Relaxed structures: Rh3Sn2S2

In Rh3Sn2S2, every Rh atom was replaced by Ni or Ir. Each began in the structure of Rh3Sn2S2, and the atoms and the lattice relaxed within its symmetry.

Rh3Sn2S2 (R-3m), relaxed in PBE (VASP):
{"group": "R-3m", "cell": {"a": 5.715, "c": 13.445}, "sites": [["Rh", "9d", 0, 0.5, 0.5], ["S", "6c", 0, 0, 0.2874], ["Sn", "3a", 0, 0, 0], ["Sn", "3b", 0, 0, 0.5]]}

Rh3Sn2S2 (R-3m), relaxed in PW91 (SIESTA):
{"group": "R-3m", "cell": {"a": 5.742, "c": 13.603}, "sites": [["Rh", "9d", 0, 0.5, 0.5], ["S", "6c", 0, 0, 0.2877], ["Sn", "3a", 0, 0, 0], ["Sn", "3b", 0, 0, 0.5]]}

Ni3Sn2S2 (R-3m), relaxed in PW91 (SIESTA):
{"group": "R-3m", "cell": {"a": 5.544, "c": 13.353}, "sites": [["Ni", "9d", 0, 0.5, 0.5], ["S", "6c", 0, 0, 0.2799], ["Sn", "3a", 0, 0, 0], ["Sn", "3b", 0, 0, 0.5]]}

Ir3Sn2S2 (R-3m), unstable to distortion according to a learned potential, relaxed in PBE (VASP):
{"group": "R-3m", "cell": {"a": 5.765, "c": 13.526}, "sites": [["Ir", "9d", 0, 0.5, 0.5], ["S", "6c", 0, 0, 0.2873], ["Sn", "3a", 0, 0, 0], ["Sn", "3b", 0, 0, 0.5]]}

Ir3Sn2S2 (R-3m), unstable to distortion according to a learned potential, relaxed in r2SCAN (our DFT code):
{"group": "R-3m", "cell": {"a": 5.729, "c": 13.381}, "sites": [["Ir", "9d", 0, 0.5, 0.5], ["S", "6c", 0, 0, 0.2878], ["Sn", "3a", 0, 0, 0], ["Sn", "3b", 0, 0, 0.5]]}

Ir3Sn2S2 (R-3m), unstable to distortion according to a learned potential, relaxed in PW91 (SIESTA):
{"group": "R-3m", "cell": {"a": 5.778, "c": 13.622}, "sites": [["Ir", "9d", 0, 0.5, 0.5], ["S", "6c", 0, 0, 0.2879], ["Sn", "3a", 0, 0, 0], ["Sn", "3b", 0, 0, 0.5]]}

Ni3Sn2S2 (R-3m), held on the lattice of Rh3Sn2S2, relaxed in PBEsol (our DFT code):
{"group": "R-3m", "cell": {"a": 5.628, "c": 13.277}, "sites": [["Ni", "9d", 0, 0.5, 0.5], ["S", "6c", 0, 0, 0.2751], ["Sn", "3a", 0, 0, 0], ["Sn", "3b", 0, 0, 0.5]]}

Ni3Sn2S2 (R-3m), held on the lattice of Rh3Sn2S2, relaxed in PBE (VASP):
{"group": "R-3m", "cell": {"a": 5.714, "c": 13.445}, "sites": [["Ni", "9d", 0, 0.5, 0.5], ["S", "6c", 0, 0, 0.2739], ["Sn", "3a", 0, 0, 0], ["Sn", "3b", 0, 0, 0.5]]}

Ni3Sn2S2 (R-3m), held on the lattice of Rh3Sn2S2, relaxed in r2SCAN (our DFT code):
{"group": "R-3m", "cell": {"a": 5.69, "c": 13.31}, "sites": [["Ni", "9d", 0, 0.5, 0.5], ["S", "6c", 0, 0, 0.274], ["Sn", "3a", 0, 0, 0], ["Sn", "3b", 0, 0, 0.5]]}

Ni3Sn2S2 (R-3m), held on the lattice of Rh3Sn2S2, relaxed in PW91 (SIESTA):
{"group": "R-3m", "cell": {"a": 5.742, "c": 13.603}, "sites": [["Ni", "9d", 0, 0.5, 0.5], ["S", "6c", 0, 0, 0.274], ["Sn", "3a", 0, 0, 0], ["Sn", "3b", 0, 0, 0.5]]}
